Relaxed structures: Ni3Cu2Ga

In Ni3Cu2Ga, a fraction x of the Ni atoms was replaced by Pt. Every composition used one cell of 12 atoms with 6 of these sites, and the atoms and the lattice relaxed.

Ni3Cu2Ga (P2/m), relaxed in r2SCAN (our DFT code):
{"group": "P2/m", "cell": {"a": 3.678, "b": 3.337, "c": 5.761, "beta": 108.61}, "sites": [["Cu", "2n", 0.1695, 0.5, 0.3389], ["Ga", "1e", 0.5, 0.5, 0], ["Ni", "1a", 0, 0, 0], ["Ni", "2m", 0.3338, 0, 0.6679]]}

Ni3Cu2Ga (P2/m), relaxed in PBEsol (our DFT code):
{"group": "P2/m", "cell": {"a": 3.658, "b": 3.348, "c": 5.729, "beta": 108.61}, "sites": [["Cu", "2n", 0.1695, 0.5, 0.3388], ["Ga", "1e", 0.5, 0.5, 0], ["Ni", "1a", 0, 0, 0], ["Ni", "2m", 0.3336, 0, 0.6673]]}

Ni3Cu2Ga (P2/m), relaxed in BEEF-vdW (VASP):
{"group": "P2/m", "cell": {"a": 3.759, "b": 3.396, "c": 5.875, "beta": 108.64}, "sites": [["Cu", "2n", 0.1698, 0.5, 0.3393], ["Ga", "1e", 0.5, 0.5, 0], ["Ni", "1a", 0, 0, 0], ["Ni", "2m", 0.3344, 0, 0.6692]]}

Ni3Cu2Ga (P2/m), relaxed in HSE06 (our DFT code) (doubtful: it relaxed to a cell whose proportions differ from the given one's by over 8%):
{"group": "P2/m", "cell": {"a": 3.799, "b": 3.184, "c": 5.948, "beta": 108.61}, "sites": [["Cu", "2n", 0.1706, 0.5, 0.3413], ["Ga", "1e", 0.5, 0.5, 0], ["Ni", "1a", 0, 0, 0], ["Ni", "2m", 0.337, 0, 0.6739]]}

Ni3Cu2Ga (P2/m), relaxed in HSEsol (our DFT code):
{"group": "P2/m", "cell": {"a": 3.748, "b": 3.156, "c": 5.868, "beta": 108.61}, "sites": [["Cu", "2n", 0.1704, 0.5, 0.341], ["Ga", "1e", 0.5, 0.5, 0], ["Ni", "1a", 0, 0, 0], ["Ni", "2m", 0.3365, 0, 0.6728]]}

Ni5PtCu4Ga2 (C2/m), relaxed in PBEsol (our DFT code):
{"group": "C2/m", "cell": {"a": 7.431, "b": 6.854, "c": 5.768, "beta": 108.74}, "sites": [["Cu", "8j", 0.0865, 0.2556, 0.3451], ["Ga", "4e", 0.25, 0.25, 0], ["Ni", "2b", 0, 0.5, 0], ["Ni", "4i", 0.1629, 0.5, 0.6649], ["Ni", "4i", 0.1682, 0, 0.6617], ["Pt", "2a", 0, 0, 0]]}

Ni5PtCu4Ga2 (C2/m), relaxed in BEEF-vdW (VASP):
{"group": "C2/m", "cell": {"a": 7.632, "b": 6.939, "c": 5.924, "beta": 108.74}, "sites": [["Cu", "8j", 0.0866, 0.2558, 0.3457], ["Ga", "4e", 0.25, 0.25, 0], ["Ni", "2b", 0, 0.5, 0], ["Ni", "4i", 0.1637, 0.5, 0.667], ["Ni", "4i", 0.1686, 0, 0.664], ["Pt", "2a", 0, 0, 0]]}

Ni5PtCu4Ga2 (C2/m), relaxed in HSE06 (our DFT code) (doubtful: it relaxed to a cell whose proportions differ from the given one's by over 8%):
{"group": "C2/m", "cell": {"a": 7.754, "b": 6.438, "c": 6.031, "beta": 108.68}, "sites": [["Cu", "8j", 0.0873, 0.258, 0.3488], ["Ga", "4e", 0.25, 0.25, 0], ["Ni", "2b", 0, 0.5, 0], ["Ni", "4i", 0.1673, 0, 0.6709], ["Ni", "4i", 0.1687, 0.5, 0.6744], ["Pt", "2a", 0, 0, 0]]}

Ni5PtCu4Ga2 (C2/m), relaxed in HSEsol (our DFT code) (doubtful: it relaxed to a cell whose proportions differ from the given one's by over 8%):
{"group": "C2/m", "cell": {"a": 7.658, "b": 6.387, "c": 5.949, "beta": 108.69}, "sites": [["Cu", "8j", 0.0873, 0.2581, 0.3487], ["Ga", "4e", 0.25, 0.25, 0], ["Ni", "2b", 0, 0.5, 0], ["Ni", "4i", 0.167, 0, 0.6694], ["Ni", "4i", 0.1682, 0.5, 0.6733], ["Pt", "2a", 0, 0, 0]]}

NiPt2Cu2Ga (P2/m), relaxed in r2SCAN (our DFT code):
{"group": "P2/m", "cell": {"a": 3.85, "b": 3.534, "c": 6.032, "beta": 108.6}, "sites": [["Cu", "2n", 0.1656, 0.5, 0.331], ["Ga", "1e", 0.5, 0.5, 0], ["Ni", "1a", 0, 0, 0], ["Pt", "2m", 0.3393, 0, 0.6788]]}

NiPt2Cu2Ga (P2/m), relaxed in PBEsol (our DFT code):
{"group": "P2/m", "cell": {"a": 3.83, "b": 3.524, "c": 6.004, "beta": 108.59}, "sites": [["Cu", "2n", 0.1655, 0.5, 0.3309], ["Ga", "1e", 0.5, 0.5, 0], ["Ni", "1a", 0, 0, 0], ["Pt", "2m", 0.3386, 0, 0.6775]]}

NiPt2Cu2Ga (started in P2/m), relaxed in BEEF-vdW (VASP):
{"group": "Cmmm", "cell": {"a": 3.926, "b": 11.621, "c": 3.587}, "sites": [["Cu", "4j", 0, 0.1658, 0.5], ["Ga", "2c", 0, 0.5, 0.5], ["Ni", "2a", 0, 0, 0], ["Pt", "4i", 0, 0.3397, 0]]}

NiPt2Cu2Ga (P2/m), relaxed in HSE06 (our DFT code):
{"group": "P2/m", "cell": {"a": 3.868, "b": 3.54, "c": 6.049, "beta": 108.64}, "sites": [["Cu", "2n", 0.167, 0.5, 0.3338], ["Ga", "1e", 0.5, 0.5, 0], ["Ni", "1a", 0, 0, 0], ["Pt", "2m", 0.3404, 0, 0.6812]]}

NiPt2Cu2Ga (P2/m), relaxed in HSEsol (our DFT code):
{"group": "P2/m", "cell": {"a": 3.828, "b": 3.499, "c": 5.996, "beta": 108.61}, "sites": [["Cu", "2n", 0.1665, 0.5, 0.3327], ["Ga", "1e", 0.5, 0.5, 0], ["Ni", "1a", 0, 0, 0], ["Pt", "2m", 0.3398, 0, 0.6801]]}

NiPt5Cu4Ga2 (C2/m), relaxed in PBEsol (our DFT code):
{"group": "C2/m", "cell": {"a": 7.83, "b": 6.993, "c": 6.117, "beta": 108.61}, "sites": [["Cu", "8j", 0.0843, 0.2491, 0.3372], ["Ga", "4e", 0.25, 0.25, 0], ["Ni", "2a", 0, 0, 0], ["Pt", "2b", 0, 0.5, 0], ["Pt", "4i", 0.1633, 0, 0.6734], ["Pt", "4i", 0.1732, 0.5, 0.6726]]}

NiPt5Cu4Ga2 (C2/m), relaxed in BEEF-vdW (VASP):
{"group": "C2/m", "cell": {"a": 8.031, "b": 7.093, "c": 6.262, "beta": 108.67}, "sites": [["Cu", "8j", 0.0845, 0.2494, 0.3383], ["Ga", "4e", 0.25, 0.25, 0], ["Ni", "2a", 0, 0, 0], ["Pt", "2b", 0, 0.5, 0], ["Pt", "4i", 0.1636, 0, 0.6752], ["Pt", "4i", 0.1743, 0.5, 0.6752]]}

NiPt5Cu4Ga2 (C2/m), relaxed in HSE06 (our DFT code):
{"group": "C2/m", "cell": {"a": 7.924, "b": 6.976, "c": 6.184, "beta": 108.64}, "sites": [["Cu", "8j", 0.0847, 0.25, 0.3392], ["Ga", "4e", 0.25, 0.25, 0], ["Ni", "2a", 0, 0, 0], ["Pt", "2b", 0, 0.5, 0], ["Pt", "4i", 0.1636, 0, 0.6756], ["Pt", "4i", 0.1748, 0.5, 0.6768]]}

NiPt5Cu4Ga2 (C2/m), relaxed in HSEsol (our DFT code):
{"group": "C2/m", "cell": {"a": 7.847, "b": 6.899, "c": 6.13, "beta": 108.63}, "sites": [["Cu", "8j", 0.0845, 0.2496, 0.3383], ["Ga", "4e", 0.25, 0.25, 0], ["Ni", "2a", 0, 0, 0], ["Pt", "2b", 0, 0.5, 0], ["Pt", "4i", 0.1637, 0, 0.6748], ["Pt", "4i", 0.1741, 0.5, 0.6754]]}

Pt3Cu2Ga (P2/m), relaxed in r2SCAN (our DFT code):
{"group": "P2/m", "cell": {"a": 3.995, "b": 3.491, "c": 6.252, "beta": 108.63}, "sites": [["Cu", "2n", 0.1712, 0.5, 0.3422], ["Ga", "1e", 0.5, 0.5, 0], ["Pt", "1a", 0, 0, 0], ["Pt", "2m", 0.3346, 0, 0.6695]]}

Pt3Cu2Ga (started in P2/m), relaxed in PBEsol (our DFT code):
{"group": "Cmmm", "cell": {"a": 3.967, "b": 11.777, "c": 3.489}, "sites": [["Cu", "4j", 0, 0.1708, 0.5], ["Ga", "2c", 0, 0.5, 0.5], ["Pt", "2a", 0, 0, 0], ["Pt", "4i", 0, 0.3342, 0]]}

Pt3Cu2Ga (started in P2/m), relaxed in BEEF-vdW (VASP):
{"group": "Cmmm", "cell": {"a": 4.072, "b": 12.062, "c": 3.53}, "sites": [["Cu", "4j", 0, 0.1713, 0.5], ["Ga", "2c", 0, 0.5, 0.5], ["Pt", "2a", 0, 0, 0], ["Pt", "4i", 0, 0.3353, 0]]}

Pt3Cu2Ga (P2/m), relaxed in HSE06 (our DFT code):
{"group": "P2/m", "cell": {"a": 4.024, "b": 3.463, "c": 6.289, "beta": 108.65}, "sites": [["Cu", "2n", 0.1715, 0.5, 0.3427], ["Ga", "1e", 0.5, 0.5, 0], ["Pt", "1a", 0, 0, 0], ["Pt", "2m", 0.3356, 0, 0.6716]]}

Pt3Cu2Ga (P2/m), relaxed in HSEsol (our DFT code):
{"group": "P2/m", "cell": {"a": 3.985, "b": 3.431, "c": 6.23, "beta": 108.65}, "sites": [["Cu", "2n", 0.1712, 0.5, 0.3422], ["Ga", "1e", 0.5, 0.5, 0], ["Pt", "1a", 0, 0, 0], ["Pt", "2m", 0.3352, 0, 0.6707]]}
